Monoclinic Ba3SrH6Br2 from first principles

This crystal was derived from Ba2H3Br (P-3m1) by replacing 25% of the Ba by Sr in an ordered pattern.

Method
r2SCAN: meta-GGA DFT (our DFT code), gave the structure
G0W0@r2SCAN: many-body GW (VASP), at the r2SCAN geometry
PBEsol: plane-wave DFT (our DFT code), relaxed for itself

Computing times, on virtual CPUs of a shared AMD EPYC server
Method | k-points | One run
r2SCAN (our DFT code) | 5×5×5 | 98 s on 1 CPU
PBEsol (our DFT code) | 5×5×5 | 50 s on 1 CPU
HSE06 (Quantum ESPRESSO) | 3×3×3 | not given
G0W0@r2SCAN (VASP) | 3×3×3 | not given
evGW0@r2SCAN (VASP) | 2×2×2 | not given
One run is the wall time to compute the 12-atom cell from scratch, at fixed geometry with those k-points, plus any analysis of its bands, orbitals and charges, which differs between methods.

The G0W0@r2SCAN gap is rough, as its basis and k-mesh aren't fully converged. The formation energy's elemental references include the Br2 molecule.

Structure
Monoclinic, Cm (No. 8), with a = 16.886 Å, b = 4.387 Å, c = 7.590 Å, β = 116.7°
H 2a (0.0025, 0, 0.002), 2a (0.4971, 0, 0.495), 2a (0.4245, 0, 0.089), 2a (0.9308, 0, 0.599), 2a (0.5779, 0, 0.899), 2a (0.0784, 0, 0.426)
Br 2a (0.2474, 0, 0.240), 2a (0.7456, 0, 0.752)
Sr 2a (0.0945, 0, 0.762)
Ba 2a (0.5986, 0, 0.266), 2a (0.9017, 0, 0.236), 2a (0.4010, 0, 0.733)

Properties
Method | Band gap (eV) | Formation energy (eV/atom) | Volume per atom (Å³) | Mean static permittivity
r2SCAN | 2.63 | −1.180 | 20.94 | 11.1
G0W0@r2SCAN | 3.98 | n/a | n/a | n/a
PBEsol | 1.91 | −1.065 | 19.90 | 11.3

In r2SCAN the gap is nearly direct in this ordered cell; the valence edge is mainly H s; the conduction edge is mainly Ba d. The self-consistent evGW0@r2SCAN in the program VASP gives a band gap of 4.13 eV. The cohesive energies that follow leave out zero-point motion and spin-orbit coupling. Auxiliary-field quantum Monte Carlo (AFQMC, in our DFT code with VASP) gives a cohesive energy of 3.14 ± 0.09 eV/atom at the r2SCAN geometry, while PBEsol gives 3.12, r2SCAN gives 3.19, Hartree-Fock gives 2.36 and the RPA on Hartree-Fock's orbitals gives 3.01.

Stability
At 0 K, r2SCAN finds no imaginary vibration at the zone centre. Its r2SCAN energy of mixing from Ba2H3Br and Sr2H3Br in the P-3m1 structure is +7 meV/atom.